Monoclinic BaSrNi2Sn2 from first principles

This crystal was built from BaNiSn (C2/m) by making a 1 + 1 superlattice of Ba and Sr (100) planes (on the ordered crystal's own axes).

Structure relaxed by r2SCAN in the program VASP. Relaxed separately: PBEsol (VASP) and the machine-learned potential SevenNet-0.

Computing times, on virtual CPUs of a shared Intel Xeon server
Method | k-points | One run
r2SCAN (VASP) | 9×7×9 | not given
r2SCAN (GPAW) | 9×7×9 | 11 min on 8 CPUs
PBEsol (VASP) | 9×7×9 | not given
OFR2 (VASP) | 9×7×9 | not given
SevenNet-0 | n/a | under 1 s on 1 CPU
One run is the wall time to compute the 6-atom cell from scratch, at fixed geometry with those k-points, plus any analysis of its bands, orbitals and charges, which differs between methods.

The properties listed below are for a state with no moment on Ni. The density of states is a broadened average over interpolated bands, and can be 20% or more from the value at the Fermi level itself.

Formation energy (eV/atom): r2SCAN gives −0.484, PBEsol gives −0.481, SevenNet-0 gives −0.479
Volume per atom (Å³): r2SCAN gives 26.53, PBEsol gives 25.05, SevenNet-0 gives 26.82
Bulk modulus (GPa): SevenNet-0 gives 33
Density of states within 0.4 eV of E_F (states/eV per atom): r2SCAN gives 0.54, PBEsol gives 0.55

It has no band gap in r2SCAN.

At 0 K, SevenNet-0 finds no imaginary vibration in a supercell of 48 atoms.

The crystal is monoclinic (Cm). Its primitive cell in extended XYZ format, in Å:
6
Lattice="4.4177 0 0 0 5.865 0.1613 2.2088 0.9361 6.1686" pbc="T T T"
Ni 4.418 0.974 2.599
Ni 2.209 5.789 3.74
Sn 4.418 5.582 4.957
Sn 2.209 1.209 1.402
Sr 4.418 4.211 1.495
Ba 2.209 2.638 4.797